Crystal record: BaCeAuTe3 (Cmcm)

BaCeAuTe3 was modelled from BaLaAuTe3 (Cmcm) by replacing La by Ce.

Structure relaxed by PBEsol in the program VASP. Also run on that structure: r2SCAN (VASP) and TASK (VASP). Relaxed separately: the machine-learned potential SevenNet-0.

Computing times, on virtual CPUs of a shared AMD EPYC server
Method | k-points | One run
PBEsol (VASP) | 8×8×3 | 24 min on 16 CPUs
r2SCAN (VASP) | 8×8×3 | 31 min on 16 CPUs
TASK (VASP) | 8×8×3 | 19 min on 16 CPUs
HSE06 (VASP) | 4×4×2 | 2.7 h on 16 CPUs
SevenNet-0 | n/a | under 1 s on 1 CPU
One run is the wall time to compute the 12-atom cell from scratch, at fixed geometry with those k-points, plus any analysis of its bands, orbitals and charges, which differs between methods.

Spin-orbit coupling is left out of the properties listed below, though the crystal holds Te. PBEsol: Without U the 4f levels lie too near the Fermi level. TASK is a meta-GGA for band gaps, whose exchange depends strongly on the kinetic energy density, with LDA correlation. The density of states is a broadened average over interpolated bands, and can be 20% or more from the value at the Fermi level itself. The spins were started parallel, and another order may lie lower.

Orthorhombic, Cmcm (No. 63), with a = 4.457 Å, b = 14.916 Å, c = 11.428 Å
Te 4c (0, 0.0805, 1/4), 8f (0, 0.3559, 0.0578)
Ba 4c (0, 0.2447, 3/4)
Ce 4a (0, 0, 0)
Au 4c (0, 0.4676, 1/4)

At 0 K, SevenNet-0 finds almost no stiffness against one strain.

Property | Method and value
Band gap (eV) | PBEsol gives 0.00, r2SCAN gives 0.14, TASK gives 0.00
Formation energy (eV/atom) | PBEsol gives −1.186, SevenNet-0 gives −1.285
Spin moment per atom (μB) | PBEsol gives 0.17, r2SCAN gives 0.17, TASK gives 0.17
Volume per atom (Å³) | PBEsol gives 31.65, SevenNet-0 gives 34.31
Density of states within 0.4 eV of E_F (states/eV per atom) | TASK gives 0.52

It has no band gap in PBEsol.